Relaxed structures: CaFeO2

In CaFeO2, every Fe atom was replaced by Co, Cu or Cd. Each began in the structure of CaFeO2, and the atoms and the lattice relaxed within its symmetry.

CaCuO2 (P4/mmm), held on the lattice of CaFeO2, relaxed in PBEsol (Quantum ESPRESSO) (doubtful):
{"group": "P4/mmm", "cell": {"a": 3.787, "c": 3.154}, "sites": [["Ca", "1d", 0.5, 0.5, 0.5], ["Cu", "1a", 0, 0, 0], ["O", "2f", 0, 0.5, 0]]}
